Crystal record: CaTl2MoWO8 (R3m)

This crystal was modelled from BaTl2Mo2O8 (R-3m) by replacing 50% of the Mo by W in an ordered pattern, then replacing Ba by Ca.

Method
HSE06: hybrid DFT (VASP), gave the structure
r2SCAN: meta-GGA DFT (VASP), relaxed for itself
PET-OMAD-S: machine-learned potential, relaxed for itself

Computing times, on virtual CPUs of a shared Intel Xeon server
Method | k-points | One run
HSE06 (VASP) | 3×3×3 | 23 min on 16 CPUs
r2SCAN (VASP) | 5×5×5 | 3.7 min on 6 CPUs
mBJ (VASP) | 5×5×5 | 40 min on 2 CPUs
r2SCAN50 (VASP) | 3×3×3 | 18 min on 16 CPUs
PET-OMAD-S | n/a | under 1 s on 1 CPU
One run is the wall time to compute the 13-atom cell from scratch, at fixed geometry with those k-points, plus any analysis of its bands, orbitals and charges, which differs between methods. Semilocal runs correct the energies, forces and stresses of HSE06 (VASP) for a coarse k-mesh, and a single run's time leaves them out.

A machine-learned potential finds that this structure, once disturbed, distorts and gains at least 12 meV per atom. Spin-orbit coupling is left out of the properties listed below, though the crystal holds Tl and W. The HSE06 k-mesh is coarse, which can put its gap about 0.05 eV off.

Structure
data_CaTl2MoWO8
_symmetry_space_group_name_H-M 'R3m'
_symmetry_Int_Tables_number 160
_cell_length_a 6.101
_cell_length_b 6.101
_cell_length_c 21.349
_cell_angle_alpha 90
_cell_angle_beta 90
_cell_angle_gamma 120
loop_
_atom_site_label
_atom_site_fract_x
_atom_site_fract_y
_atom_site_fract_z
O1 0 0 0.6949
O2 0 0 0.306
O3 0.1732 0.3465 0.0781
O4 0.0094 0.5047 0.255
W1 0 0 0.6131
Mo1 0 0 0.3868
Ca1 0 0 0.9999
Tl1 0 0 0.8133
Tl2 0 0 0.1864

Properties
Band gap (eV): HSE06 gives 4.56, r2SCAN gives 3.80
Formation energy (eV/atom): HSE06 gives −2.016, r2SCAN gives −2.181
Volume per atom (Å³): HSE06 gives 17.65, r2SCAN gives 17.11, PET-OMAD-S gives 16.81
Harmonic-mean electron mass (m_e): r2SCAN gives 2.076

r2SCAN50 typically makes a semiconductor's gap 2.2 eV too wide. The hybrid r2SCAN50 in the program VASP disagrees on the band gap, giving 6.94 eV.

Stability
At 0 K, PET-OMAD-S finds it unstable against strain.